Cubic La6Ga2NO from first principles

This crystal was derived from La6Al2NO (Fm-3m) by replacing Al by Ga.

We optimised the atoms and lattice with plane-wave PBEsol in VASP, keeping the symmetry. For comparison we relaxed it with the machine-learned potential PET-OMAD-S.

Computing times, on virtual CPUs of a shared Intel Xeon server
Method | k-points | One run
PBEsol (VASP) | 6×6×6 | 2.8 min on 4 CPUs
r2SCAN (VASP) | 6×6×6 | 4.2 min on 4 CPUs
r2SCAN-L (VASP) | 6×6×6 | 18 min on 6 CPUs
PET-OMAD-S | n/a | under 1 s on 1 CPU
One run is the wall time to compute the 10-atom cell from scratch, at fixed geometry with those k-points, plus any analysis of its bands, orbitals and charges, which differs between methods.

The thermal expansion is from quasi-harmonic theory to first order, for the perfect crystal. Against 74 measured crystals, r2SCAN's mean coefficient was typically 10% off, and one time in ten 30% or more. PBEsol's was no worse, at 9% and 21%. The phonons were computed in supercells, with k-meshes of their own and a smearing of 0.3 eV. The heat capacity is that of harmonic phonons and any free electrons at the static lattice, with the work of expansion. Against 65 measured crystals, the heat capacity in r2SCAN or PBEsol was typically 1.5% off, and one time in ten 5% or more. The k-mesh alone can make changes of about 3% in the density of states, so its trend here is hardly resolved.

data_La6Ga2NO
_symmetry_space_group_name_H-M 'Fm-3m'
_symmetry_Int_Tables_number 225
_cell_length_a 9.933
_cell_length_b 9.933
_cell_length_c 9.933
_cell_angle_alpha 90
_cell_angle_beta 90
_cell_angle_gamma 90
loop_
_atom_site_label
_atom_site_fract_x
_atom_site_fract_y
_atom_site_fract_z
N1 0 0 0.5
O1 0 0 0
Ga1 0.25 0.25 0.25
La1 0 0 0.2517

Property | PBEsol | PET-OMAD-S
Formation energy (eV/atom) | −1.184 | n/a
Volume per atom (Å³) | 24.50 | 25.07
Mean linear thermal expansion coefficient at 300 K (10⁻⁶/K) | 8.80 | n/a
Heat capacity at constant pressure at 300 K (J/(K·mol of atoms)) | 24.1 | n/a

It has no band gap in PBEsol, and the states at the Fermi level are mainly La d.

At 0 K, PBEsol finds no imaginary vibration at the zone centre, though PET-OMAD-S finds it unstable, with imaginary vibration at the zone centre (down to 37i cm⁻¹).